Relaxed structures: Zr2MoRh

One point defect at a time was put into Zr2MoRh: Mo vacancy; Rh vacancy; Zr-on-Rh antisite. The perfect cell has 32 atoms. Its lattice was held, and the atoms relaxed.

A neutral Mo vacancy in Zr2MoRh (P4/mmm), 32-atom cell, relaxed in r2SCAN:
{"group": "I4/mmm", "cell": {"a": 9.354, "c": 13.219}, "sites": [["Mo", "2b", 0, 0, 0.5], ["Mo", "4c", 0, 0.5, 0], ["Mo", "8h", 0.2488, 0.2488, 0.5], ["Rh", "4d", 0, 0.5, 0.25], ["Rh", "4e", 0, 0, 0.2498], ["Rh", "8f", 0.25, 0.25, 0.25], ["Zr", "16n", 0, 0.246, 0.1228], ["Zr", "16n", 0, 0.2517, 0.375]]}

A neutral Mo vacancy in Zr2MoRh (P4/mmm), 32-atom cell, relaxed in PBEsol:
{"group": "I4/mmm", "cell": {"a": 9.275, "c": 13.081}, "sites": [["Mo", "2b", 0, 0, 0.5], ["Mo", "4c", 0, 0.5, 0], ["Mo", "8h", 0.2488, 0.2488, 0.5], ["Rh", "4d", 0, 0.5, 0.25], ["Rh", "4e", 0, 0, 0.2501], ["Rh", "8f", 0.25, 0.25, 0.25], ["Zr", "16n", 0, 0.2461, 0.123], ["Zr", "16n", 0, 0.2516, 0.3749]]}

A neutral Rh vacancy in Zr2MoRh (P4/mmm), 32-atom cell, relaxed in r2SCAN:
{"group": "I4/mmm", "cell": {"a": 9.354, "c": 13.219}, "sites": [["Mo", "4d", 0, 0.5, 0.25], ["Mo", "4e", 0, 0, 0.2488], ["Mo", "8f", 0.25, 0.25, 0.25], ["Rh", "2a", 0, 0, 0], ["Rh", "4c", 0, 0.5, 0], ["Rh", "8h", 0.2485, 0.2485, 0], ["Zr", "16n", 0, 0.248, 0.3755], ["Zr", "16n", 0, 0.2515, 0.1259]]}

A neutral Rh vacancy in Zr2MoRh (P4/mmm), 32-atom cell, relaxed in PBEsol:
{"group": "I4/mmm", "cell": {"a": 9.275, "c": 13.081}, "sites": [["Mo", "4d", 0, 0.5, 0.25], ["Mo", "4e", 0, 0, 0.2488], ["Mo", "8f", 0.25, 0.25, 0.25], ["Rh", "2a", 0, 0, 0], ["Rh", "4c", 0, 0.5, 0], ["Rh", "8h", 0.2481, 0.2481, 0], ["Zr", "16n", 0, 0.2478, 0.3758], ["Zr", "16n", 0, 0.2515, 0.1259]]}

A neutral Zr-on-Rh antisite in Zr2MoRh (P4/mmm), 32-atom cell, relaxed in r2SCAN:
{"group": "I4/mmm", "cell": {"a": 9.354, "c": 13.219}, "sites": [["Mo", "4d", 0, 0.5, 0.25], ["Mo", "4e", 0, 0, 0.2594], ["Mo", "8f", 0.25, 0.25, 0.25], ["Rh", "2a", 0, 0, 0], ["Rh", "4c", 0, 0.5, 0], ["Rh", "8h", 0.2495, 0.2495, 0.5], ["Zr", "2b", 0, 0, 0.5], ["Zr", "16n", 0, 0.2473, 0.1252], ["Zr", "16n", 0, 0.2594, 0.3724]]}

A neutral Zr-on-Rh antisite in Zr2MoRh (P4/mmm), 32-atom cell, relaxed in PBEsol:
{"group": "I4/mmm", "cell": {"a": 9.275, "c": 13.081}, "sites": [["Mo", "4d", 0, 0.5, 0.25], ["Mo", "4e", 0, 0, 0.2577], ["Mo", "8f", 0.25, 0.25, 0.25], ["Rh", "2a", 0, 0, 0], ["Rh", "4c", 0, 0.5, 0], ["Rh", "8h", 0.2494, 0.2494, 0.5], ["Zr", "2b", 0, 0, 0.5], ["Zr", "16n", 0, 0.2474, 0.1248], ["Zr", "16n", 0, 0.2586, 0.3724]]}
